Relaxed structures: Mo4C3

Films of Mo4C3 with (11-20) faces were cut to different thicknesses. Each has the bulk's composition, and bare surfaces. The in-plane lattice was held at the bulk's, and all atoms relaxed.

The (11-20) surface of Mo4C3 (R3m), 4.5 Å film, relaxed in r2SCAN:
21
Lattice="10.1221 0.0023 0 -0.8985 5.1421 0 0 0 15.9964" pbc="T T F"
C 5.26 0.231 6.331
C 9.406 2.547 6.376
C 2.106 2.879 6.405
Mo 3.658 1.521 6.633
Mo 8.558 0.776 6.747
Mo 5.654 3.941 6.693
Mo 0.496 4.049 6.689
C 2.641 0.445 7.998
Mo 6.233 1.157 7.998
Mo 1.044 1.703 7.998
C 4.705 2.608 7.998
Mo 8.195 3.254 7.998
Mo 3.065 4.001 7.998
C 9.101 5.131 7.998
Mo 8.558 0.776 9.249
Mo 5.654 3.941 9.303
Mo 0.496 4.049 9.307
Mo 3.658 1.521 9.363
C 9.406 2.547 9.62
C 2.106 2.879 9.591
C 5.26 0.231 9.666

The (11-20) surface of Mo4C3 (R3m), 4.5 Å film, relaxed in PBEsol:
21
Lattice="10.0506 0 0 -0.8933 5.1124 0 0 0 15.9964" pbc="T T F"
C 5.199 0.198 6.371
C 9.394 2.5 6.402
C 2.076 2.885 6.428
Mo 8.53 0.742 6.67
Mo 3.613 1.511 6.652
Mo 5.637 3.898 6.705
Mo 0.483 4.103 6.71
C 2.571 0.44 7.998
Mo 6.22 1.137 7.998
Mo 0.981 1.739 7.998
C 4.683 2.587 7.998
Mo 8.177 3.185 7.998
Mo 3.056 3.998 7.998
C 8.955 5.112 7.998
Mo 8.53 0.742 9.326
Mo 3.613 1.511 9.345
Mo 5.637 3.898 9.291
Mo 0.483 4.103 9.287
C 5.199 0.198 9.625
C 9.394 2.5 9.594
C 2.076 2.885 9.569

The (11-20) surface of Mo4C3 (R3m), 6.0 Å film, relaxed in r2SCAN:
28
Lattice="10.1221 0.0023 0 -0.8985 5.1421 0 0 0 17.4945" pbc="T T F"
C 5.211 0.161 6.421
C 2.108 2.888 6.449
C 9.494 2.465 6.468
Mo 5.664 3.894 6.601
Mo 3.623 1.517 6.719
Mo 0.522 4.142 6.689
Mo 8.541 0.765 6.754
C 4.779 2.651 7.931
Mo 8.213 3.263 7.927
Mo 3.125 4.08 7.912
C 9.048 5.143 7.95
C 2.514 0.409 7.977
Mo 6.261 1.144 8.031
Mo 0.921 1.793 7.977
C 9.498 2.572 9.545
C 2.065 2.98 9.517
Mo 5.811 3.715 9.463
Mo 0.472 4.364 9.517
C 5.228 0.08 9.564
Mo 8.662 0.692 9.568
Mo 3.574 1.509 9.583
Mo 8.092 3.336 10.741
Mo 0.971 1.571 10.805
Mo 3.174 4.088 10.775
Mo 6.114 1.323 10.894
C 2.557 0.317 11.045
C 9.045 5.036 11.026
C 4.762 2.732 11.074

The (11-20) surface of Mo4C3 (R3m), 6.0 Å film, relaxed in PBEsol:
28
Lattice="10.0506 0 0 -0.8933 5.1124 0 0 0 17.4945" pbc="T T F"
C 5.173 0.144 6.436
C 9.437 2.454 6.47
C 2.081 2.882 6.455
Mo 5.635 3.848 6.633
Mo 8.511 0.745 6.748
Mo 3.586 1.502 6.719
Mo 0.505 4.163 6.693
Mo 8.158 3.232 7.931
Mo 3.103 4.054 7.927
C 2.484 0.407 7.99
Mo 6.21 1.132 8.034
Mo 0.908 1.81 7.979
C 4.732 2.619 7.953
C 8.999 5.107 7.976
C 5.179 0.063 9.542
C 9.445 2.55 9.518
C 2.037 2.963 9.504
Mo 5.764 3.689 9.461
Mo 0.461 4.367 9.515
Mo 8.604 0.676 9.564
Mo 3.55 1.498 9.568
Mo 8.064 3.302 10.746
Mo 0.952 1.607 10.802
Mo 3.139 4.059 10.775
Mo 6.082 1.292 10.862
C 2.527 0.325 11.039
C 8.99 5.01 11.025
C 4.726 2.7 11.059

The (11-20) surface of Mo4C3 (R3m), 7.5 Å film, relaxed in r2SCAN:
35
Lattice="10.1221 0.0023 0 -0.8985 5.1421 0 0 0 18.9927" pbc="T T F"
C 5.203 0.123 6.35
C 9.495 2.52 6.433
C 2.118 2.891 6.369
Mo 5.636 3.847 6.593
Mo 3.593 1.501 6.657
Mo 0.573 4.17 6.653
Mo 8.562 0.811 6.75
C 4.784 2.612 7.931
Mo 3.126 4.046 7.945
C 9.972 0.033 7.963
C 2.526 0.415 8.002
Mo 6.218 1.059 7.992
Mo 0.945 1.832 7.96
Mo 8.24 3.266 7.971
C 5.199 0.027 9.496
Mo 8.588 0.707 9.496
Mo 3.647 1.519 9.496
C 9.498 2.611 9.496
C 2.036 2.971 9.496
Mo 5.747 3.697 9.496
Mo 0.384 4.435 9.496
C 9.972 0.033 11.029
C 2.526 0.415 10.991
Mo 6.218 1.059 11.001
Mo 0.945 1.832 11.032
Mo 8.24 3.266 11.022
Mo 3.126 4.046 11.047
C 4.784 2.612 11.061
Mo 8.562 0.811 12.242
Mo 3.593 1.501 12.336
Mo 0.573 4.17 12.34
Mo 5.636 3.847 12.399
C 5.203 0.123 12.643
C 9.495 2.52 12.559
C 2.118 2.891 12.623

The (11-20) surface of Mo4C3 (R3m), 7.5 Å film, relaxed in PBEsol:
35
Lattice="10.0506 0 0 -0.8933 5.1124 0 0 0 18.9927" pbc="T T F"
C 5.171 0.113 6.37
C 2.094 2.886 6.392
C 9.438 2.501 6.454
Mo 5.611 3.802 6.621
Mo 8.514 0.793 6.746
Mo 3.567 1.491 6.671
Mo 0.553 4.183 6.669
C 9.908 0.026 7.976
C 2.494 0.407 8.014
Mo 6.169 1.05 8.011
Mo 0.929 1.837 7.974
C 4.74 2.588 7.952
Mo 8.181 3.239 7.98
Mo 3.108 4.032 7.953
C 5.157 0.018 9.496
Mo 8.542 0.7 9.496
Mo 3.612 1.505 9.496
C 9.45 2.582 9.496
C 2.019 2.964 9.496
Mo 5.706 3.664 9.496
Mo 0.379 4.418 9.496
C 9.908 0.026 11.017
C 2.494 0.407 10.979
Mo 6.169 1.05 10.982
Mo 0.929 1.837 11.018
C 4.74 2.588 11.041
Mo 8.181 3.239 11.012
Mo 3.108 4.032 11.04
Mo 8.514 0.793 12.246
Mo 3.567 1.491 12.322
Mo 0.553 4.183 12.324
Mo 5.611 3.802 12.371
C 9.438 2.501 12.539
C 5.171 0.113 12.623
C 2.094 2.886 12.601
